Relaxed structures: WMoAl10

One point defect at a time was put into WMoAl10: Al vacancy (site 3 of 5); Al vacancy (site 4 of 5); Al vacancy (site 5 of 5). The perfect cell has 36 atoms. Its lattice was held, and the atoms relaxed.

A neutral Al vacancy (site 4 of 5) in WMoAl10 (P312), 36-atom cell, relaxed in r2SCAN (VASP):
{"group": "R32", "cell": {"a": 8.43, "c": 26.472}, "sites": [["Al", "3b", 0, 0, 0.5], ["Al", "6c", 0, 0, 0.1653], ["Al", "6c", 0, 0, 0.333], ["Al", "9d", 0, 0.6747, 0], ["Al", "9e", 0, 0.3362, 0.5], ["Al", "18f", 0.1077, 0.2178, 0.9198], ["Al", "18f", 0.1081, 0.8851, 0.2497], ["Al", "18f", 0.1092, 0.5545, 0.2503], ["Mo", "9d", 0, 0.3478, 0], ["W", "9e", 0, 0.6663, 0.5]]}

A neutral Al vacancy (site 4 of 5) in WMoAl10 (P312), 36-atom cell, relaxed in PBE (VASP):
{"group": "R32", "cell": {"a": 8.509, "c": 26.639}, "sites": [["Al", "3b", 0, 0, 0.5], ["Al", "6c", 0, 0, 0.1654], ["Al", "6c", 0, 0, 0.3331], ["Al", "9d", 0, 0.6752, 0], ["Al", "9e", 0, 0.3367, 0.5], ["Al", "18f", 0.1077, 0.218, 0.92], ["Al", "18f", 0.1085, 0.5537, 0.2503], ["Al", "18f", 0.1085, 0.8846, 0.2497], ["Mo", "9d", 0, 0.3486, 0], ["W", "9e", 0, 0.6662, 0.5]]}
